Relaxed structures: Nb6MoPd

Biaxial strain was applied to Nb6MoPd in the (110) plane. Positive strain is tensile. Indices refer to the conventional cell of the ordered crystal (I4/mmm). On the tetragonal axes of the simpler crystal in which Mo and Pd aren't told apart, (110) is of the type {100}. The atoms and the rest of the lattice relaxed, so that the only stress is the imposed one.

Nb6MoPd (I4/mmm), relaxed in PBEsol (VASP):
{"group": "I4/mmm", "cell": {"a": 4.562, "c": 12.951}, "sites": [["Mo", "2a", 0, 0, 0], ["Nb", "4e", 0, 0, 0.2471], ["Nb", "8g", 0, 0.5, 0.1237], ["Pd", "2b", 0, 0, 0.5]]}

Nb6MoPd (I4/mmm), -0.5% biaxial strain in the (110) plane, relaxed in r2SCAN (VASP):
{"group": "Fmmm", "cell": {"a": 6.467, "b": 6.535, "c": 13.033}, "sites": [["Mo", "4a", 0, 0, 0], ["Nb", "8i", 0, 0, 0.2472], ["Nb", "16j", 0.25, 0.25, 0.1235], ["Pd", "4b", 0, 0, 0.5]]}

Nb6MoPd (I4/mmm), -0.5% biaxial strain in the (110) plane, relaxed in PBEsol (VASP):
{"group": "Fmmm", "cell": {"a": 6.419, "b": 6.488, "c": 12.886}, "sites": [["Mo", "4a", 0, 0, 0], ["Nb", "8i", 0, 0, 0.2472], ["Nb", "16j", 0.25, 0.25, 0.1237], ["Pd", "4b", 0, 0, 0.5]]}

Nb6MoPd (I4/mmm), -1% biaxial strain in the (110) plane, relaxed in r2SCAN (VASP):
{"group": "Fmmm", "cell": {"a": 6.434, "b": 6.572, "c": 12.967}, "sites": [["Mo", "4a", 0, 0, 0], ["Nb", "8i", 0, 0, 0.2473], ["Nb", "16j", 0.25, 0.25, 0.1236], ["Pd", "4b", 0, 0, 0.5]]}

Nb6MoPd (I4/mmm), -1% biaxial strain in the (110) plane, relaxed in PBEsol (VASP):
{"group": "Fmmm", "cell": {"a": 6.387, "b": 6.525, "c": 12.822}, "sites": [["Mo", "4a", 0, 0, 0], ["Nb", "8i", 0, 0, 0.2473], ["Nb", "16j", 0.25, 0.25, 0.1237], ["Pd", "4b", 0, 0, 0.5]]}

Nb6MoPd (I4/mmm), -1.5% biaxial strain in the (110) plane, relaxed in r2SCAN (VASP):
{"group": "Fmmm", "cell": {"a": 6.402, "b": 6.609, "c": 12.902}, "sites": [["Mo", "4a", 0, 0, 0], ["Nb", "8i", 0, 0, 0.2474], ["Nb", "16j", 0.25, 0.25, 0.1236], ["Pd", "4b", 0, 0, 0.5]]}

Nb6MoPd (I4/mmm), -1.5% biaxial strain in the (110) plane, relaxed in PBEsol (VASP):
{"group": "Fmmm", "cell": {"a": 6.354, "b": 6.562, "c": 12.757}, "sites": [["Mo", "4a", 0, 0, 0], ["Nb", "8i", 0, 0, 0.2473], ["Nb", "16j", 0.25, 0.25, 0.1237], ["Pd", "4b", 0, 0, 0.5]]}

Nb6MoPd (I4/mmm), -1.5% biaxial strain in the (110) plane, other dimensions held, relaxed in r2SCAN (VASP):
{"group": "Fmmm", "cell": {"a": 6.402, "b": 6.499, "c": 12.902}, "sites": [["Mo", "4a", 0, 0, 0], ["Nb", "8i", 0, 0, 0.2474], ["Nb", "16j", 0.25, 0.25, 0.1236], ["Pd", "4b", 0, 0, 0.5]]}

Nb6MoPd (I4/mmm), -1.5% biaxial strain in the (110) plane, other dimensions held, relaxed in PBEsol (VASP):
{"group": "Fmmm", "cell": {"a": 6.354, "b": 6.451, "c": 12.757}, "sites": [["Mo", "4a", 0, 0, 0], ["Nb", "8i", 0, 0, 0.2474], ["Nb", "16j", 0.25, 0.25, 0.1238], ["Pd", "4b", 0, 0, 0.5]]}
